Relaxed structures: Y2C3N6

Biaxial strain was applied to Y2C3N6 in the (0001) plane. Positive strain is tensile. Indices refer to the conventional cell of the ordered crystal (R-3c). The atoms and the rest of the lattice relaxed, so that the only stress is the imposed one.

Y2C3N6 (R-3c), relaxed in HSE06 (VASP):
{"group": "R-3c", "cell": {"a": 6.458, "c": 29.625}, "sites": [["C", "18e", 0, 0.2925, 0.25], ["N", "36f", 0.0066, 0.4144, 0.9554], ["Y", "12c", 0, 0, 0.1634]]}

Y2C3N6 (R-3c), relaxed in PBEsol (Quantum ESPRESSO):
{"group": "R-3c", "cell": {"a": 6.409, "c": 29.713}, "sites": [["C", "18e", 0, 0.2899, 0.75], ["N", "36f", 0.0071, 0.4184, 0.4554], ["Y", "12c", 0, 0, 0.1634]]}

Y2C3N6 (R-3c), +1.2% biaxial strain in the (0001) plane, relaxed in HSE06 (VASP):
{"group": "R-3c", "cell": {"a": 6.536, "c": 29.437}, "sites": [["C", "18e", 0, 0.291, 0.25], ["N", "36f", 0.0069, 0.4171, 0.9554], ["Y", "12c", 0, 0, 0.1632]]}

Y2C3N6 (R-3c), +1.2% biaxial strain in the (0001) plane, relaxed in PBEsol (Quantum ESPRESSO):
{"group": "R-3c", "cell": {"a": 6.486, "c": 29.515}, "sites": [["C", "18e", 0, 0.2883, 0.25], ["N", "36f", 0.0075, 0.4213, 0.9554], ["Y", "12c", 0, 0, 0.1632]]}

Y2C3N6 (R-3c), +1.2% biaxial strain in the (0001) plane, relaxed in r2SCAN (VASP):
{"group": "R-3c", "cell": {"a": 6.521, "c": 29.585}, "sites": [["C", "18e", 0, 0.2915, 0.25], ["N", "36f", 0.0067, 0.4165, 0.9554], ["Y", "12c", 0, 0, 0.1633]]}

Y2C3N6 (R-3c), +2.4% biaxial strain in the (0001) plane, relaxed in HSE06 (VASP):
{"group": "R-3c", "cell": {"a": 6.613, "c": 29.252}, "sites": [["C", "18e", 0, 0.2898, 0.75], ["N", "36f", 0.0072, 0.4195, 0.4555], ["Y", "12c", 0, 0, 0.163]]}

Y2C3N6 (R-3c), +2.4% biaxial strain in the (0001) plane, relaxed in PBEsol (Quantum ESPRESSO):
{"group": "R-3c", "cell": {"a": 6.563, "c": 29.32}, "sites": [["C", "18e", 0, 0.2871, 0.25], ["N", "36f", 0.0079, 0.4236, 0.9555], ["Y", "12c", 0, 0, 0.163]]}

Y2C3N6 (R-3c), +2.4% biaxial strain in the (0001) plane, relaxed in r2SCAN (VASP):
{"group": "R-3c", "cell": {"a": 6.599, "c": 29.397}, "sites": [["C", "18e", 0, 0.29, 0.75], ["N", "36f", 0.007, 0.4192, 0.4554], ["Y", "12c", 0, 0, 0.1631]]}

Y2C3N6 (R-3c), +3.6% biaxial strain in the (0001) plane, relaxed in HSE06 (VASP):
{"group": "R-3c", "cell": {"a": 6.691, "c": 29.072}, "sites": [["C", "18e", 0, 0.2889, 0.75], ["N", "36f", 0.0073, 0.4213, 0.4555], ["Y", "12c", 0, 0, 0.1628]]}

Y2C3N6 (R-3c), +3.6% biaxial strain in the (0001) plane, relaxed in PBEsol (Quantum ESPRESSO):
{"group": "R-3c", "cell": {"a": 6.64, "c": 29.131}, "sites": [["C", "18e", 0, 0.2862, 0.75], ["N", "36f", 0.0081, 0.4254, 0.4555], ["Y", "12c", 0, 0, 0.1628]]}

Y2C3N6 (R-3c), +3.6% biaxial strain in the (0001) plane, relaxed in r2SCAN (VASP):
{"group": "R-3c", "cell": {"a": 6.676, "c": 29.211}, "sites": [["C", "18e", 0, 0.2888, 0.75], ["N", "36f", 0.0073, 0.4216, 0.4555], ["Y", "12c", 0, 0, 0.1629]]}

Y2C3N6 (R-3c), +3.6% biaxial strain in the (0001) plane, other dimensions held, relaxed in HSE06 (VASP):
{"group": "R-3c", "cell": {"a": 6.691, "c": 29.625}, "sites": [["C", "18e", 0, 0.2879, 0.75], ["N", "36f", 0.0088, 0.4211, 0.4551], ["Y", "12c", 0, 0, 0.1628]]}

Y2C3N6 (R-3c), +3.6% biaxial strain in the (0001) plane, other dimensions held, relaxed in PBEsol (Quantum ESPRESSO):
{"group": "R-3c", "cell": {"a": 6.64, "c": 29.714}, "sites": [["C", "18e", 0, 0.2853, 0.75], ["N", "36f", 0.0096, 0.4247, 0.4551], ["Y", "12c", 0, 0, 0.1627]]}

Y2C3N6 (R-3c), +3.6% biaxial strain in the (0001) plane, other dimensions held, relaxed in r2SCAN (VASP):
{"group": "R-3c", "cell": {"a": 6.676, "c": 29.777}, "sites": [["C", "18e", 0, 0.2878, 0.75], ["N", "36f", 0.0088, 0.4212, 0.455], ["Y", "12c", 0, 0, 0.1629]]}
